Relaxed structures: Ba2LaNbO6

In Ba2LaNbO6, every Ba atom was replaced by Mg, Ca, Sn or Pb. Each began in the structure of Ba2LaNbO6, and the atoms and the lattice relaxed within its symmetry.

Pb2LaNbO6 (Fm-3m), held on the lattice of Ba2LaNbO6, relaxed in PBEsol:
{"group": "Fm-3m", "cell": {"a": 8.641}, "sites": [["La", "4a", 0, 0, 0], ["Nb", "4b", 0, 0, 0.5], ["O", "24e", 0, 0, 0.2703], ["Pb", "8c", 0.25, 0.25, 0.25]]}
